Relaxed structures: AgCu7O4

In AgCu7O4, every Cu atom was replaced by Li or Na. Each began in the structure of AgCu7O4, and the atoms and the lattice relaxed within its symmetry.

AgCu7O4 (R-3m), relaxed in PBE (Quantum ESPRESSO):
{"group": "R-3m", "cell": {"a": 6.116, "c": 15.384}, "sites": [["Ag", "3b", 0, 0, 0.5], ["Cu", "3a", 0, 0, 0], ["Cu", "9d", 0, 0.5, 0.5], ["Cu", "9e", 0, 0.5, 0], ["O", "6c", 0, 0, 0.1232], ["O", "6c", 0, 0, 0.3621]]}
